Relaxed structures: InAl7As8

One point defect at a time was put into InAl7As8: As-on-Al antisite (site 3 of 5); As vacancy (site 2 of 6); As vacancy (site 5 of 6). The perfect cell has 32 atoms. Its lattice was held, and the atoms relaxed.

A neutral As-on-Al antisite (site 3 of 5) in InAl7As8 (Pmm2), 32-atom cell, relaxed in r2SCAN:
32
Lattice="8.1009 0 0 0 -8.1022 0 -4.0504 0 -11.4622" pbc="T T T"
As -1.993 -6.011 -10.148
As 1.993 -6.011 -10.148
As -2.022 -2.134 -10.113
As 2.022 -2.134 -10.113
Al -2.002 -4.098 -8.639
Al 2.002 -4.098 -8.639
In -2.015 -0.011 -8.604
In 2.015 -0.011 -8.604
As 4.05 -4.278 -7.332
As 0 -4.039 -7.173
As 0 -8.075 -6.984
As 4.05 -8.091 -6.98
Al 4.05 -6.052 -5.66
Al 0 -6.014 -5.68
As 4.05 -2.13 -5.656
Al 0 -2.037 -5.71
As 2.02 -6.029 -4.266
As 6.081 -6.029 -4.266
As 1.918 -1.976 -4.197
As 6.183 -1.976 -4.197
Al 2.014 -4.024 -2.851
Al 6.086 -4.024 -2.851
Al 1.999 -8.046 -2.834
Al 6.102 -8.046 -2.834
As 0 -4.044 -1.452
As 4.05 -4.041 -1.486
As 4.05 -0.016 -1.464
As 0 -8.068 -1.388
Al 4.05 -6.074 -0.102
Al 0 -6.033 -0.014
Al 0 -2.04 -0.037
Al 4.05 -2.05 -0.049

A neutral As-on-Al antisite (site 3 of 5) in InAl7As8 (Pmm2), 32-atom cell, relaxed in PBEsol:
32
Lattice="8.0958 0 0 0 -8.0962 0 -4.0479 0 -11.4445" pbc="T T T"
As -1.991 -6.005 -10.129
As 1.991 -6.005 -10.129
As -2.021 -2.127 -10.093
As 2.021 -2.127 -10.093
Al -1.999 -4.09 -8.622
Al 1.999 -4.09 -8.622
In -2.015 -0.007 -8.591
In 2.015 -0.007 -8.591
As 4.048 -4.255 -7.302
As 0 -4.038 -7.162
As 0 -8.069 -6.978
As 4.048 -8.082 -6.977
Al 0 -6.011 -5.671
As 4.048 -2.133 -5.658
Al 0 -2.04 -5.705
Al 4.048 -6.049 -5.646
As 2.017 -6.028 -4.258
As 6.079 -6.028 -4.258
As 1.923 -1.981 -4.201
As 6.173 -1.981 -4.201
Al 1.997 -8.045 -2.832
Al 6.098 -8.045 -2.832
Al 2.013 -4.022 -2.847
Al 6.083 -4.022 -2.847
As 4.048 -4.038 -1.482
As 4.048 -0.02 -1.464
As 0 -8.064 -1.386
As 0 -4.041 -1.448
Al 4.048 -6.072 -0.103
Al 0 -6.029 -0.011
Al 0 -2.037 -0.037
Al 4.048 -2.048 -0.046

A neutral As-on-Al antisite (site 3 of 5) in InAl7As8 (Pmm2), 32-atom cell, relaxed in r2SCAN+rVV10:
32
Lattice="8.0806 0 0 0 -8.0834 0 -4.0403 0 -11.4295" pbc="T T T"
As -1.986 -5.998 -10.118
As 1.986 -5.998 -10.118
As -2.017 -2.128 -10.083
As 2.017 -2.128 -10.083
Al -1.996 -4.088 -8.614
Al 1.996 -4.088 -8.614
In -2.012 -0.011 -8.579
In 2.012 -0.011 -8.579
As 4.04 -4.276 -7.313
As 0 -4.027 -7.153
As 0 -8.053 -6.966
As 4.04 -8.081 -6.955
Al 0 -5.998 -5.664
Al 0 -2.031 -5.698
Al 4.04 -6.041 -5.643
As 4.04 -2.135 -5.638
As 2.014 -6.013 -4.254
As 6.066 -6.013 -4.254
As 1.913 -1.969 -4.187
As 6.167 -1.969 -4.187
Al 1.993 -8.025 -2.827
Al 6.087 -8.025 -2.827
Al 2.01 -4.012 -2.843
Al 6.071 -4.012 -2.843
As 4.04 -4.031 -1.481
As 4.04 -0.017 -1.462
As 0 -8.048 -1.383
As 0 -4.033 -1.447
Al 4.04 -6.062 -0.103
Al 0 -6.018 -0.011
Al 0 -2.033 -0.037
Al 4.04 -2.043 -0.048

A neutral As vacancy (site 2 of 6) in InAl7As8 (Pmm2), 32-atom cell, spin-polarized, relaxed in r2SCAN:
{"group": "Amm2", "cell": {"a": 8.102, "b": 8.101, "c": 22.924}, "sites": [["Al", "4c", 0.2533, 0, 0.0023], ["Al", "4c", 0.2535, 0, 0.2474], ["Al", "4c", 0.2567, 0, 0.5004], ["Al", "4c", 0.2626, 0, 0.7526], ["Al", "4d", 0, 0.2458, 0.6257], ["Al", "4e", 0.5, 0.2409, 0.8703], ["Al", "4e", 0.5, 0.2493, 0.6255], ["As", "2a", 0, 0, 0.0639], ["As", "2a", 0, 0, 0.305], ["As", "2a", 0, 0, 0.5609], ["As", "2a", 0, 0, 0.8061], ["As", "2b", 0.5, 0, 0.0651], ["As", "2b", 0.5, 0, 0.3113], ["As", "2b", 0.5, 0, 0.5642], ["As", "8f", 0.2531, 0.2463, 0.6878], ["As", "8f", 0.2658, 0.2473, 0.9398], ["In", "4d", 0, 0.2495, 0.3759]]}

A neutral As vacancy (site 2 of 6) in InAl7As8 (Pmm2), 32-atom cell, spin-polarized, relaxed in PBEsol:
{"group": "Amm2", "cell": {"a": 8.096, "b": 8.096, "c": 22.889}, "sites": [["Al", "4c", 0.2527, 0, 0.0025], ["Al", "4c", 0.2536, 0, 0.2474], ["Al", "4c", 0.2578, 0, 0.4996], ["Al", "4c", 0.2671, 0, 0.7543], ["Al", "4d", 0, 0.244, 0.6261], ["Al", "4e", 0.5, 0.236, 0.8686], ["Al", "4e", 0.5, 0.2491, 0.6257], ["As", "2a", 0, 0, 0.0647], ["As", "2a", 0, 0, 0.3053], ["As", "2a", 0, 0, 0.56], ["As", "2a", 0, 0, 0.8061], ["As", "2b", 0.5, 0, 0.0652], ["As", "2b", 0.5, 0, 0.3114], ["As", "2b", 0.5, 0, 0.564], ["As", "8f", 0.2534, 0.2447, 0.6884], ["As", "8f", 0.267, 0.2462, 0.9392], ["In", "4d", 0, 0.25, 0.376]]}

A neutral As vacancy (site 2 of 6) in InAl7As8 (Pmm2), 32-atom cell, spin-polarized, relaxed in r2SCAN+rVV10:
{"group": "Amm2", "cell": {"a": 8.083, "b": 8.081, "c": 22.859}, "sites": [["Al", "4c", 0.2532, 0, 0.0025], ["Al", "4c", 0.2533, 0, 0.2473], ["Al", "4c", 0.2578, 0, 0.4998], ["Al", "4c", 0.2644, 0, 0.7542], ["Al", "4d", 0, 0.2444, 0.6259], ["Al", "4e", 0.5, 0.2382, 0.8688], ["Al", "4e", 0.5, 0.249, 0.6257], ["As", "2a", 0, 0, 0.0644], ["As", "2a", 0, 0, 0.3051], ["As", "2a", 0, 0, 0.5601], ["As", "2a", 0, 0, 0.8064], ["As", "2b", 0.5, 0, 0.0653], ["As", "2b", 0.5, 0, 0.311], ["As", "2b", 0.5, 0, 0.5641], ["As", "8f", 0.2533, 0.2449, 0.6882], ["As", "8f", 0.267, 0.2465, 0.9394], ["In", "4d", 0, 0.2494, 0.3762]]}

A neutral As vacancy (site 5 of 6) in InAl7As8 (Pmm2), 32-atom cell, spin-polarized, relaxed in r2SCAN:
{"group": "Amm2", "cell": {"a": 8.102, "b": 8.101, "c": 22.924}, "sites": [["Al", "4c", 0.2442, 0, 0.5078], ["Al", "4c", 0.25, 0, 0.246], ["Al", "4c", 0.2543, 0, 0.0016], ["Al", "4c", 0.2544, 0, 0.7481], ["Al", "4d", 0, 0.24, 0.6193], ["Al", "4e", 0.5, 0.2452, 0.376], ["Al", "4e", 0.5, 0.2497, 0.1255], ["As", "2a", 0, 0, 0.0611], ["As", "2a", 0, 0, 0.3049], ["As", "2a", 0, 0, 0.8054], ["As", "2b", 0.5, 0, 0.0646], ["As", "2b", 0.5, 0, 0.3105], ["As", "2b", 0.5, 0, 0.5658], ["As", "2b", 0.5, 0, 0.8139], ["As", "8f", 0.2476, 0.2471, 0.6847], ["As", "8f", 0.2603, 0.2454, 0.443], ["In", "4d", 0, 0.2498, 0.3758]]}

A neutral As vacancy (site 5 of 6) in InAl7As8 (Pmm2), 32-atom cell, spin-polarized, relaxed in PBEsol:
{"group": "Amm2", "cell": {"a": 8.096, "b": 8.096, "c": 22.889}, "sites": [["Al", "4c", 0.2391, 0, 0.5096], ["Al", "4c", 0.2486, 0, 0.2452], ["Al", "4c", 0.2543, 0, 0.0013], ["Al", "4c", 0.2551, 0, 0.7484], ["Al", "4d", 0, 0.2353, 0.6177], ["Al", "4e", 0.5, 0.2431, 0.3764], ["Al", "4e", 0.5, 0.2499, 0.6256], ["As", "2a", 0, 0, 0.0609], ["As", "2a", 0, 0, 0.3051], ["As", "2a", 0, 0, 0.8057], ["As", "2b", 0.5, 0, 0.0646], ["As", "2b", 0.5, 0, 0.3095], ["As", "2b", 0.5, 0, 0.5655], ["As", "2b", 0.5, 0, 0.8148], ["As", "8f", 0.2462, 0.2458, 0.6842], ["As", "8f", 0.2596, 0.2435, 0.4435], ["In", "4d", 0, 0.2499, 0.376]]}

A neutral As vacancy (site 5 of 6) in InAl7As8 (Pmm2), 32-atom cell, spin-polarized, relaxed in r2SCAN+rVV10:
{"group": "Amm2", "cell": {"a": 8.083, "b": 8.081, "c": 22.859}, "sites": [["Al", "4c", 0.2417, 0, 0.509], ["Al", "4c", 0.2491, 0, 0.2456], ["Al", "4c", 0.2544, 0, 0.0014], ["Al", "4c", 0.2545, 0, 0.7482], ["Al", "4d", 0, 0.2382, 0.6182], ["Al", "4e", 0.5, 0.244, 0.3762], ["Al", "4e", 0.5, 0.2498, 0.1256], ["As", "2a", 0, 0, 0.0608], ["As", "2a", 0, 0, 0.305], ["As", "2a", 0, 0, 0.8055], ["As", "2b", 0.5, 0, 0.0646], ["As", "2b", 0.5, 0, 0.3099], ["As", "2b", 0.5, 0, 0.5658], ["As", "2b", 0.5, 0, 0.8143], ["As", "8f", 0.2468, 0.2465, 0.6845], ["As", "8f", 0.26, 0.2442, 0.4433], ["In", "4d", 0, 0.2497, 0.376]]}
